Relaxed structures: HfWN2

In HfWN2, every W atom was replaced by Nb or Mo. Each began in the structure of HfWN2, and the atoms and the lattice relaxed within its symmetry.

HfWN2 (P-6m2), relaxed in PBEsol:
{"group": "P-6m2", "cell": {"a": 2.918, "c": 5.847}, "sites": [["Hf", "1f", "2/3", "1/3", 0.5], ["N", "2h", "1/3", "2/3", 0.2271], ["W", "1e", "2/3", "1/3", 0]]}

HfNbN2 (P-6m2), relaxed in r2SCAN:
{"group": "P-6m2", "cell": {"a": 3.014, "c": 5.765}, "sites": [["Hf", "1f", "2/3", "1/3", 0.5], ["N", "2h", "1/3", "2/3", 0.2436], ["Nb", "1e", "2/3", "1/3", 0]]}

HfMoN2 (P-6m2), relaxed in PBEsol:
{"group": "P-6m2", "cell": {"a": 2.928, "c": 5.78}, "sites": [["Hf", "1f", "2/3", "1/3", 0.5], ["Mo", "1e", "2/3", "1/3", 0], ["N", "2h", "1/3", "2/3", 0.2305]]}

HfNbN2 (P-6m2), held on the lattice of HfWN2, relaxed in PBEsol:
{"group": "P-6m2", "cell": {"a": 2.918, "c": 5.847}, "sites": [["Hf", "1f", "2/3", "1/3", 0.5], ["N", "2h", "1/3", "2/3", 0.2416], ["Nb", "1e", "2/3", "1/3", 0]]}

HfNbN2 (P-6m2), held on the lattice of HfWN2, relaxed in r2SCAN:
{"group": "P-6m2", "cell": {"a": 2.931, "c": 5.89}, "sites": [["Hf", "1f", "2/3", "1/3", 0.5], ["N", "2h", "1/3", "2/3", 0.2428], ["Nb", "1e", "2/3", "1/3", 0]]}
